Relaxed structures: CaHf4Zn5

Films of CaHf4Zn5 with (110) faces were cut to different thicknesses. Each has the bulk's composition, and bare surfaces. The in-plane lattice was held at the bulk's, and all atoms relaxed.

CaHf4Zn5 (P4/mmm), relaxed in PBEsol:
{"group": "P4/mmm", "cell": {"a": 3.312, "c": 16.632}, "sites": [["Ca", "1a", 0, 0, 0], ["Hf", "2g", 0, 0, 0.2106], ["Hf", "2g", 0, 0, 0.4041], ["Zn", "1d", 0.5, 0.5, 0.5], ["Zn", "2h", 0.5, 0.5, 0.121], ["Zn", "2h", 0.5, 0.5, 0.3086]]}

The (110) surface of CaHf4Zn5 (P4/mmm), 4.7 Å film, relaxed in r2SCAN:
20
Lattice="16.7735 0 0 0 4.7157 0 0 0 15.3417" pbc="T T F"
Ca 0 2.358 6.165
Zn 5.347 0 6.284
Zn 11.426 0 6.284
Zn 8.387 0 6.449
Hf 6.821 2.358 6.487
Hf 9.953 2.358 6.487
Hf 3.831 2.358 6.631
Hf 12.942 2.358 6.631
Zn 2.082 0 6.69
Zn 14.692 0 6.69
Hf 3.831 0 8.71
Hf 12.942 0 8.71
Zn 2.082 2.358 8.651
Zn 14.692 2.358 8.651
Hf 6.821 0 8.854
Hf 9.953 0 8.854
Zn 8.387 2.358 8.892
Zn 5.347 2.358 9.058
Zn 11.426 2.358 9.058
Ca 0 0 9.176

The (110) surface of CaHf4Zn5 (P4/mmm), 4.7 Å film, relaxed in PBEsol:
20
Lattice="16.6316 0 0 0 4.6833 0 0 0 15.3417" pbc="T T F"
Zn 8.316 0 6.148
Zn 5.369 0 6.178
Zn 11.262 0 6.178
Ca 0 2.342 6.211
Zn 2.059 0 6.647
Zn 14.573 0 6.647
Hf 3.842 2.342 6.732
Hf 6.837 2.342 6.678
Hf 9.795 2.342 6.678
Hf 12.79 2.342 6.732
Hf 3.842 0 8.609
Hf 12.79 0 8.609
Hf 6.837 0 8.664
Hf 9.795 0 8.664
Zn 2.059 2.342 8.695
Zn 14.573 2.342 8.695
Ca 0 0 9.131
Zn 5.369 2.342 9.164
Zn 8.316 2.342 9.193
Zn 11.262 2.342 9.164

The (110) surface of CaHf4Zn5 (P4/mmm), 7.0 Å film, relaxed in r2SCAN:
30
Lattice="16.7735 0 0 0 4.7157 0 0 0 17.6834" pbc="T T F"
Ca 0 2.358 6.002
Zn 5.224 0 6.329
Zn 11.549 0 6.329
Zn 8.387 0 6.42
Zn 2.187 0 6.492
Zn 14.587 0 6.492
Hf 6.807 2.358 6.492
Hf 9.966 2.358 6.492
Hf 3.689 2.358 6.685
Hf 13.085 2.358 6.685
Ca 0 0 8.842
Hf 3.615 0 8.842
Hf 6.808 0 8.842
Hf 9.965 0 8.842
Hf 13.158 0 8.842
Zn 1.904 2.358 8.842
Zn 5.347 2.358 8.842
Zn 8.387 2.358 8.842
Zn 11.427 2.358 8.842
Zn 14.869 2.358 8.842
Hf 3.689 2.358 10.998
Hf 13.085 2.358 10.998
Zn 2.187 0 11.192
Zn 14.587 0 11.192
Hf 6.807 2.358 11.192
Hf 9.966 2.358 11.192
Zn 8.387 0 11.264
Zn 5.224 0 11.354
Zn 11.549 0 11.354
Ca 0 2.358 11.682

The (110) surface of CaHf4Zn5 (P4/mmm), 7.0 Å film, relaxed in PBEsol:
30
Lattice="16.6316 0 0 0 4.6833 0 0 0 17.6834" pbc="T T F"
Ca 0 2.342 6.068
Zn 5.19 0 6.323
Zn 11.441 0 6.323
Zn 8.316 0 6.4
Zn 2.15 0 6.522
Zn 14.481 0 6.522
Hf 6.756 2.342 6.52
Hf 9.876 2.342 6.52
Hf 3.67 2.342 6.716
Hf 12.962 2.342 6.716
Ca 0 0 8.842
Hf 3.598 0 8.842
Hf 6.762 0 8.842
Hf 9.87 0 8.842
Hf 13.034 0 8.842
Zn 1.866 2.342 8.842
Zn 5.314 2.342 8.842
Zn 8.316 2.342 8.842
Zn 11.318 2.342 8.842
Zn 14.766 2.342 8.842
Hf 3.67 2.342 10.968
Hf 12.962 2.342 10.968
Zn 2.15 0 11.162
Zn 14.481 0 11.162
Hf 6.756 2.342 11.164
Hf 9.876 2.342 11.164
Zn 8.316 0 11.283
Zn 5.19 0 11.36
Zn 11.441 0 11.36
Ca 0 2.342 11.615

The (110) surface of CaHf4Zn5 (P4/mmm), 9.4 Å film, relaxed in r2SCAN:
40
Lattice="16.7735 0 0 0 4.7157 0 0 0 20.025" pbc="T T F"
Ca 0 2.358 5.927
Zn 8.387 0 6.2
Zn 5.203 0 6.307
Zn 11.57 0 6.307
Zn 2.26 0 6.494
Zn 14.514 0 6.494
Hf 6.851 2.358 6.488
Hf 9.923 2.358 6.488
Hf 3.771 2.358 6.779
Hf 13.003 2.358 6.779
Ca 0 0 8.667
Hf 6.821 0 8.67
Hf 9.952 0 8.67
Zn 1.911 2.358 8.786
Zn 14.863 2.358 8.786
Hf 3.575 0 8.932
Hf 13.199 0 8.932
Zn 5.385 2.358 8.974
Zn 8.387 2.358 8.972
Zn 11.388 2.358 8.974
Zn 5.385 0 11.051
Zn 8.387 0 11.053
Zn 11.388 0 11.051
Hf 3.575 2.358 11.093
Hf 13.199 2.358 11.093
Zn 1.911 0 11.239
Zn 14.863 0 11.239
Ca 0 2.358 11.358
Hf 6.821 2.358 11.355
Hf 9.952 2.358 11.355
Hf 3.771 0 13.246
Hf 13.003 0 13.246
Hf 6.851 0 13.537
Hf 9.923 0 13.537
Zn 2.26 2.358 13.531
Zn 14.514 2.358 13.531
Zn 5.203 2.358 13.718
Zn 11.57 2.358 13.718
Zn 8.387 2.358 13.825
Ca 0 0 14.098

The (110) surface of CaHf4Zn5 (P4/mmm), 9.4 Å film, relaxed in PBEsol:
40
Lattice="16.6316 0 0 0 4.6833 0 0 0 20.025" pbc="T T F"
Ca 0 2.342 6.001
Zn 8.316 0 6.131
Zn 5.168 0 6.292
Zn 11.464 0 6.292
Zn 2.235 0 6.525
Zn 14.396 0 6.525
Hf 6.816 2.342 6.536
Hf 9.816 2.342 6.536
Hf 3.759 2.342 6.833
Hf 12.873 2.342 6.833
Hf 6.776 0 8.648
Hf 9.855 0 8.648
Ca 0 0 8.679
Zn 1.881 2.342 8.811
Zn 14.751 2.342 8.811
Hf 3.572 0 8.939
Hf 13.06 0 8.939
Zn 5.371 2.342 9
Zn 8.316 2.342 9.007
Zn 11.261 2.342 9
Zn 5.371 0 11.025
Zn 8.316 0 11.018
Zn 11.261 0 11.025
Hf 3.572 2.342 11.086
Hf 13.06 2.342 11.086
Zn 1.881 0 11.214
Zn 14.751 0 11.214
Ca 0 2.342 11.346
Hf 6.776 2.342 11.377
Hf 9.855 2.342 11.377
Hf 3.759 0 13.192
Hf 12.873 0 13.192
Hf 6.816 0 13.489
Hf 9.816 0 13.489
Zn 2.235 2.342 13.5
Zn 14.396 2.342 13.5
Zn 5.168 2.342 13.733
Zn 11.464 2.342 13.733
Zn 8.316 2.342 13.894
Ca 0 0 14.024
